Monoclinic ScMnWO6 from first principles

The starting structure is that of YCrTeO6 (P-31c), with Cr replaced by Mn, Te replaced by W, and Y replaced by Sc.

VASP relaxed the atoms and the lattice in PBE+U, with PBE PAW potentials (O, Sc_sv, Mn_pv, W_sv), a 520 eV cutoff, Gaussian smearing of 0.05 eV, U = 3.9 eV on Mn d, U = 6.2 eV on W d and 5×5×3 k-points along the computed cell's own vectors. r2SCAN was run once at that geometry, with no U, from the same starting spins. The spins are collinear and spin–orbit coupling is left out, so no moment has an orbital part. An atom's moment is the part within a sphere round it, so the atoms' moments needn't add up to the cell's. In a test, such moments on V to Ni lay typically 0.2 to 0.4 μB from measured ordered moments. In a test, a search of spin orders like the one below ended with antiparallel spins for three in four known antiferromagnets, and with parallel ones for seven in eight ferromagnets.

Computing times, on virtual CPUs of a shared Intel Xeon server
Method | k-points | Work | Runs | Total CPU time
PBE+U (VASP) | 5×5×3 | 1 cell of 18 atoms, relaxed | 20 | 6.2 h
r2SCAN (VASP) | 5×5×3 | 1 cell of 18 atoms, fixed geometry | 1 | 50 min
A total includes any relaxation, mostly from another method's geometry, and further runs for band edges, spin states, other properties or references, whose cells and meshes can differ.

The PBE+U formation energy is against the pure elements, each relaxed by the same method but with no U on Mn or W. It includes the fitted corrections of Wang et al. (2021) that the Materials Project uses: −0.687 eV for each O, −1.668 eV for each Mn and −4.438 eV for each W. In a test on known compounds, such values lay typically 0.05 eV per atom from measured enthalpies, and over 0.18 in one case of ten. It doesn't show whether the crystal is stable against other compounds.

The crystal is monoclinic (C2/c). Its 18-atom cell in fractional coordinates:
a, b, c = 5.256, 5.088, 9.246 Å; α, β, γ = 90.85°, 88.36°, 121.1°
O 0.6732 0.6373 0.374
O 0.984 0.332 0.3588
O 0.3462 0.9933 0.3641
O 0.3246 0.3577 0.6241
O 0.0138 0.663 0.6393
O 0.6516 0.0018 0.634
O 0.3483 0.332 0.1393
O 0.9644 0.6373 0.1241
O 0.6473 0.9933 0.134
O 0.6495 0.663 0.8588
O 0.0333 0.3577 0.874
O 0.3505 0.0018 0.8641
Sc 0.9989 0.9975 0.4991
Sc 0.9989 0.9975 0.9991
Mn 0.3285 0.6567 0.2491
Mn 0.6693 0.3384 0.7491
W 0.3304 0.6605 0.7491
W 0.6674 0.3346 0.2491

Spin moments in μB, in the same order of atoms:
PBE+U: 0.04 −0.01 −0.03 0.04 −0.01 −0.03 −0.01 0.04 −0.03 −0.01 0.04 −0.03 0.03 0.03 3.84 3.84 0.02 0.02
r2SCAN: 0.05 0.01 −0.02 0.05 0.01 −0.02 0.01 0.05 −0.02 0.01 0.05 −0.02 0.03 0.03 3.70 3.70 0.03 0.03

Property | Method and value
Net spin moment of the 18-atom cell | PBE+U gives 8.00 μB, r2SCAN gives 8.00 μB
Formation energy | PBE+U gives −2.617 eV/atom
Volume | PBE+U gives 11.76 Å³ per atom

In PBE+U the state given has parallel spins, and a gap at the computed k-points. Its spins started with sizes of 5 μB on Mn and 0.6 μB on W. The crystal was first relaxed from a start with parallel spins, and one other pattern of signs was then tried at that geometry. The first state was taken further. The other had antiparallel spins that cancel, and lay 31 meV per atom of Mn above it. An order that wasn't tried may lie lower. While the symmetry was kept, the lowest of these states had partly filled d levels and no gap. So it was relaxed again with no symmetry, which lets the d orbitals fill otherwise. That lowered it by 42 meV per atom, and gave the structure and values here. The orders weren't compared again. Any distortions of under 0.02 Å were then averaged out. The crystal started in the space group P-31c and ended in C2/c. That change may belong to this one state at 0 K, and need not be seen in a sample.